Crystal record: NbFeCoSi (F-43m)

The starting structure is that of VFeCoSi (F-43m), with V replaced by Nb.

GPAW relaxed the cell in PBEsol, with GPAW's PBE PAW data sets, plane waves to 650 eV, Gaussian smearing of 0.1 eV. A copy was also relaxed with the machine-learned potential MACE-MPA-0.

Computing times, on virtual CPUs of a shared server
Method | k-points | One run
PBEsol (GPAW) | 12×12×12 | 52 s on 8 CPUs
MACE-MPA-0 | n/a | under 1 s on 1 CPU
One run is the wall time to compute the 4-atom cell from scratch, at fixed geometry with those k-points, plus any analysis of its bands, orbitals and charges, which differs between methods.

The density of states is a broadened average over interpolated bands, and can be 20% or more from the value at the Fermi level itself. The Fermi velocity is from interpolated bands, which at times puts it 10 to 20% too low. Bulk NbFeCoSi was computed with parallel spins. At its relaxed geometry under PBEsol, the lower of two antiparallel starts ends about 85 meV per magnetic atom higher, and no other order was tried.

The crystal is cubic, F-43m (No. 216), with a = 5.811 Å. Its sites are Si 4a (0, 0, 0); Fe 4c (1/4, 1/4, 1/4); Co 4d (1/4, 1/4, 3/4); Nb 4b (0, 0, 1/2).

Formation energy (eV/atom): PBEsol gives −0.453, MACE-MPA-0 gives −0.374
Spin moment per atom (μB): PBEsol gives 0.49
Volume per atom (Å³): PBEsol gives 12.26, MACE-MPA-0 gives 12.15
Bulk modulus (GPa): MACE-MPA-0 gives 287
Density of states at E_F (states/eV per atom): PBEsol gives 0.32
Shear modulus (GPa): MACE-MPA-0 gives 73
Debye temperature from elasticity (K): MACE-MPA-0 gives 441
Highest phonon at Γ (cm⁻¹): MACE-MPA-0 gives 303
Mean Fermi velocity (10⁵ m/s): PBEsol gives 2.6

It has no band gap in PBEsol, and the states at the Fermi level are mainly Fe d, Co d and Nb d.

At 0 K, PBEsol in the program VASP finds no imaginary vibration at the zone centre.